Crystal record: Al4BiSb3 (I4mm)

This crystal was derived from InBi (P4/nmm) by replacing 75% of the Bi by Sb in an ordered pattern, then replacing In by Al.

The geometry is from rVV10 (our DFT code, 420 eV cutoff) under symmetry constraints. Values from the hybrid HSE06+D3(BJ) (our DFT code) follow a separate relaxation.

Computing times, on virtual CPUs of a shared AMD EPYC server
Method | k-points | One run
rVV10 (our DFT code) | 8×8×8 | 72 s on 1 CPU
v2-sregTM (VASP) | 8×8×8 | not given
r2SCAN+D3(BJ) (our DFT code) | 8×8×8 | 53 s on 1 CPU
HSE06+D3(BJ) (our DFT code) | 7×7×7 | 2.2 min on 8 CPUs
One run is the wall time to compute the 8-atom cell from scratch, at fixed geometry with those k-points, plus any analysis of its bands, orbitals and charges, which differs between methods.

The cell's proportions changed by 42% as it relaxed. rVV10: This metal's shear constants change too much with the k-mesh or smearing to give. HSE06+D3(BJ) (our DFT code): In tests on layered crystals, this functional made a layer's own lattice about 1% too small, and put the layers about 3% too close. HSE06+D3(BJ) tends to make a metal's bands too wide and its moments too large, so a GGA is often nearer to measurement. The density of states is a broadened average over interpolated bands, and can be 20% or more from the value at the Fermi level itself. The geometry comes from the rVV10 functional, which tends to make lattice constants too large, by up to about 3%.

{"space_group": "I4mm (No. 107)", "abc_angstrom": [6.106, 6.106, 12.272], "angles": [90, 90, 90], "sites": [["Al", "8c", 0.2499, 0.2499, 0.2512], ["Sb", "4b", 0, 0.5, 0.3973], ["Sb", "2a", 0, 0, 0.6064], ["Bi", "2a", 0, 0, 0.0945]]}

Method | Formation energy (eV/atom) | Volume per atom (Å³) | Bulk modulus (GPa) | Density of states at E_F (states/eV per atom)
rVV10 | 0.022 | 28.60 | 26 | 0.20
HSE06+D3(BJ) | 0.027 | 25.42 | n/a | 0.13

It has no band gap in rVV10. It has none in HSE06+D3(BJ) either.

At 0 K, rVV10 finds no imaginary vibration at the zone centre. In rVV10 it is unstable against its elements.